Relaxed structures from a DFT study of ZnSe (F-43m)

They can include metastable forms, forms that only their symmetry keeps from distorting, and reference structures, such as a clean host or a free molecule. Many lattices were held, and may come from another functional.

The perfect crystal (ZnSe), relaxed in r2SCAN with the lattice free:
{"group": "F-43m", "cell": {"a": 5.667}, "sites": [["Se", "4d", 0.25, 0.25, 0.75], ["Zn", "4a", 0, 0, 0]]}

The perfect crystal (ZnSe), relaxed in PBEsol with the lattice free:
{"group": "F-43m", "cell": {"a": 5.64}, "sites": [["Se", "4d", 0.25, 0.25, 0.75], ["Zn", "4a", 0, 0, 0]]}
